Relaxed structures: FePdNi

Films of FePdNi with (010) faces were cut to different thicknesses. Each has the bulk's composition, and bare surfaces. Indices refer to the conventional cell of the ordered crystal (Imm2). The in-plane lattice was held at the bulk's, and all atoms relaxed.

The (010) surface of FePdNi (Imm2), 3.5 Å film, spin-polarized, relaxed in PBEsol (VASP):
6
Lattice="7.9779 0 0 0 2.6272 0 0 0 14.7507" pbc="T T F"
Pd 4.002 1.314 6.387
Fe 1.313 1.314 6.668
Ni 6.652 1.314 6.682
Ni 2.663 0 8.069
Fe 5.302 0 8.083
Pd 0.013 0 8.363

The (010) surface of FePdNi (Imm2), 5.3 Å film, spin-polarized, relaxed in PBEsol (VASP):
9
Lattice="7.9779 0 0 0 2.6272 0 0 0 16.5014" pbc="T T F"
Pd 3.981 1.314 6.427
Fe 1.437 1.314 6.608
Ni 6.548 1.314 6.593
Ni 2.674 0 8.251
Fe 5.317 0 8.251
Pd 7.968 0 8.251
Fe 1.437 1.314 9.894
Ni 6.548 1.314 9.908
Pd 3.981 1.314 10.075

The (010) surface of FePdNi (Imm2), 7.0 Å film, spin-polarized, relaxed in PBEsol (VASP):
12
Lattice="7.9779 0 0 0 2.6272 0 0 0 18.2521" pbc="T T F"
Pd 3.986 1.314 6.477
Fe 1.429 1.314 6.591
Ni 6.549 1.314 6.575
Ni 2.627 0 8.236
Fe 5.36 0 8.236
Pd 7.972 0 8.207
Fe 1.371 1.314 10.016
Pd 3.983 1.314 10.045
Ni 6.616 1.314 10.016
Ni 2.56 0 11.677
Fe 5.418 0 11.661
Pd 7.975 0 11.775

The (010) surface of FePdNi (Imm2), 8.8 Å film, spin-polarized, relaxed in PBEsol (VASP):
15
Lattice="7.9779 0 0 0 2.6272 0 0 0 20.0028" pbc="T T F"
Pd 3.984 1.314 6.455
Fe 1.402 1.314 6.597
Ni 6.578 1.314 6.586
Ni 2.626 0 8.227
Fe 5.355 0 8.218
Pd 7.975 0 8.263
Fe 1.423 1.314 10.001
Pd 3.989 1.314 10.001
Ni 6.562 1.314 10.001
Pd 7.975 0 11.74
Ni 2.626 0 11.776
Fe 5.355 0 11.785
Fe 1.402 1.314 13.406
Ni 6.578 1.314 13.417
Pd 3.984 1.314 13.547
